Cubic Eu3Zn6Ge2 from first principles

The starting structure is that of Y3Ni6Si2 (Im-3m), with Y replaced by Eu, Si replaced by Ge, and Ni replaced by Zn.

VASP relaxed the atoms and the lattice in PBE+U, with PBE PAW potentials (Zn, Ge_d, Eu), a 520 eV cutoff, Gaussian smearing of 0.1 eV, U = 6 eV on Eu f and 4×4×4 k-points along the computed cell's own vectors. The spins are collinear and spin–orbit coupling is left out, so no moment has an orbital part. An atom's moment is the part within a sphere round it, so the atoms' moments needn't add up to the cell's. In a test, a search of spin orders like the one below ended with antiparallel spins for three in four known antiferromagnets, and with parallel ones for seven in eight ferromagnets.

Computing times, on virtual CPUs of a shared server
Method | k-points | Work | Runs | Total CPU time
PBE+U (VASP) | 4×4×4 | 1 cell of 22 atoms, relaxed | 5 | 32 h
A total includes any relaxation, mostly from another method's geometry, and further runs for band edges, spin states, other properties or references, whose cells and meshes can differ.

The PBE+U formation energy is against the pure elements, each relaxed by the same method, and has no fitted corrections. In a test on known compounds, such values lay typically 0.05 eV per atom from measured enthalpies, and over 0.18 in one case of ten. It doesn't show whether the crystal is stable against other compounds.

Property | Method and value
Net spin moment of the 22-atom cell | PBE+U gives 43.50 μB
Formation energy | PBE+U gives −0.258 eV/atom
Volume | PBE+U gives 21.40 Å³ per atom

In PBE+U the state given has parallel spins, and no gap or one of under 0.1 eV. Its spins started with sizes of 7 μB on Eu. The crystal was first relaxed from a start with parallel spins, and two other patterns of signs were then tried at that geometry. The first state is the one given. The nearest other had antiparallel spins that don't cancel, with a net moment of 29.28 μB for this cell, and lay 10 meV per atom of Eu above it. So small a difference leaves the true order open. The relaxation kept the symmetry of the atoms and their starting spins. Any distortions of under 0.02 Å were then averaged out.

The crystal is cubic (Im-3m). Its 22-atom cell in JSON:
{"lattice_angstrom": [[-4.9009, 4.9009, 4.9009], [4.9009, -4.9009, 4.9009], [4.9009, 4.9009, -4.9009]], "species": ["Zn", "Zn", "Zn", "Zn", "Zn", "Zn", "Zn", "Zn", "Zn", "Zn", "Zn", "Zn", "Ge", "Ge", "Ge", "Ge", "Eu", "Eu", "Eu", "Eu", "Eu", "Eu"], "fractional": [[0.6861, 0.3431, 0.3431], [0.3139, 0.6569, 0.6569], [0.0, 0.3431, 0.6569], [0.0, 0.6569, 0.3431], [0.3431, 0.6861, 0.3431], [0.6569, 0.0, 0.3431], [0.6569, 0.3139, 0.6569], [0.3431, 0.0, 0.6569], [0.3431, 0.3431, 0.6861], [0.6569, 0.6569, 0.3139], [0.6569, 0.3431, 0.0], [0.3431, 0.6569, 0.0], [0.5, 0.5, 0.5], [0.0, 0.0, 0.5], [0.0, 0.5, 0.0], [0.5, 0.0, 0.0], [0.0, 0.2714, 0.2714], [0.0, 0.7286, 0.7286], [0.2714, 0.0, 0.2714], [0.7286, 0.0, 0.7286], [0.2714, 0.2714, 0.0], [0.7286, 0.7286, 0.0]]}

Spin moments in μB, in the same order of atoms:
PBE+U: 0.00 0.00 0.00 0.00 0.00 0.00 0.00 0.00 0.00 0.00 0.00 0.00 −0.04 −0.04 −0.04 −0.04 6.77 6.77 6.77 6.77 6.77 6.77